Crystal record: AgHgN (P-6m2)

This crystal was modelled from AgZnN (P63mc; itself made from LiZnSb by substitution) by replacing Zn by Cu, then relaxing it anew from a structure of space group P-6m2, then replacing Cu by Hg.

Method
We optimised the atoms and lattice with plane-wave PBEsol in our DFT code, keeping the symmetry. For comparison we relaxed it with revPBE+D3(BJ)+SOC (VASP) and the machine-learned potential SevenNet-l3i5.

Computing times, on virtual CPUs of a shared Intel Xeon (Granite Rapids) server
Method | k-points | One run
PBEsol (our DFT code) | 13×13×9 | 52 s on 1 CPU
revPBE+D3(BJ)+SOC (VASP) | 13×13×9 | not given
r2SCAN+D3(BJ) (GPAW) | 13×13×9 | not given
SevenNet-l3i5 | n/a | under 1 s on 1 CPU
One run is the wall time to compute the 3-atom cell from scratch, at fixed geometry with those k-points, plus any analysis of its bands, orbitals and charges, which differs between methods.

The cell's proportions changed by 23% as it relaxed. A machine-learned potential finds that this structure, once disturbed, distorts and gains at least 116 meV per atom. The density of states is a broadened average over interpolated bands, and can be 20% or more from the value at the Fermi level itself.

Structure
{"space_group": "P-6m2 (No. 187)", "abc_angstrom": [3.911, 3.911, 4.173], "angles": [90, 90, 120], "sites": [["N", "1f", 0.6667, 0.3333, 0.5], ["Hg", "1b", 0, 0, 0.5], ["Ag", "1e", 0.6667, 0.3333, 0]]}

Properties
Property | PBEsol | revPBE+D3(BJ)+SOC | SevenNet-l3i5
Formation energy (eV/atom) | 0.837 | 0.952 | 0.860
Volume per atom (Å³) | 18.42 | 18.80 | 19.58
Density of states at E_F (states/eV per atom) | 0.12 | 0.12 | n/a
Highest phonon at Γ (cm⁻¹) | 597 | n/a | 472

It has no band gap in PBEsol. Local-orbital LDA in the program SIESTA disagrees on the formation energy, giving 0.582 eV/atom.

Stability
At 0 K, PBEsol finds it unstable against strain, though PBEsol in the program VASP finds no imaginary vibration at the zone centre. In PBEsol it is unstable against its elements.